Relaxed structures: KNbO3

In KNbO3, every O atom was replaced by S or Se. Each began in the structure of KNbO3, and the atoms and the lattice relaxed within its symmetry.

KNbO3 (Amm2), relaxed in LDA (VASP):
{"group": "Amm2", "cell": {"a": 3.943, "b": 5.615, "c": 5.623}, "sites": [["K", "2a", 0, 0, 0.002], ["Nb", "2b", 0.5, 0, 0.5111], ["O", "2a", 0, 0, 0.4865], ["O", "4e", 0.5, 0.2499, 0.2387]]}

KNbS3 (Amm2), relaxed in r2SCAN (VASP) (doubtful: it relaxed to a cell whose proportions differ from the given one's by over 8%):
{"group": "Amm2", "cell": {"a": 4.465, "b": 7.281, "c": 7.751}, "sites": [["K", "2a", 0, 0, 0.0044], ["Nb", "2b", 0.5, 0, 0.5597], ["S", "2a", 0, 0, 0.4417], ["S", "4e", 0.5, 0.2397, 0.7356]]}

KNbSe3 (Amm2), unstable to distortion according to a learned potential, relaxed in LDA (VASP):
{"group": "Amm2", "cell": {"a": 4.813, "b": 7.133, "c": 7.404}, "sites": [["K", "2a", 0, 0, 0.9852], ["Nb", "2b", 0.5, 0, 0.5545], ["Se", "2a", 0, 0, 0.4354], ["Se", "4e", 0.5, 0.2421, 0.251]]}
